Computed properties of InAgO (F-43m)

InAgO was built from NaLiO (F-43m; itself made from Li2O by substitution) by replacing Li by Ag, then replacing Na by In.

VASP relaxed the cell in PBE, with PBE PAW potentials (O, Ag, In_d), a 520 eV cutoff, Gaussian smearing of 0.1 eV. A copy was also relaxed with the machine-learned potential SevenNet-0.

Computing times, on virtual CPUs of a shared server
Method | k-points | One run
PBE (VASP) | 11×11×11 | not given
rSCAN (GPAW) | 11×11×11 | 8.7 min on 2 CPUs
SevenNet-0 | n/a | under 1 s on 1 CPU
One run is the wall time to compute the 3-atom cell from scratch, at fixed geometry with those k-points, plus any analysis of its bands, orbitals and charges, which differs between methods.

A machine-learned potential finds that this structure, once disturbed, distorts and gains at least 347 meV per atom.

The crystal is cubic (F-43m). Its primitive cell in extended XYZ format, in Å:
3
Lattice="0 2.9604 2.9604 2.9604 0 2.9604 2.9604 2.9604 0" pbc="T T T"
Ag 1.48 1.48 1.48
O 0 0 0
In 4.441 4.441 4.441

Property | PBE | SevenNet-0
Formation energy (eV/atom) | −0.250 | −0.126
Volume per atom (Å³) | 17.30 | 16.36
Highest TO phonon at Γ (cm⁻¹) | 110 | 130

It has no band gap in PBE.

At 0 K, PBE finds no imaginary vibration at the zone centre, though local-orbital PBE in the program CP2K finds it unstable against strain.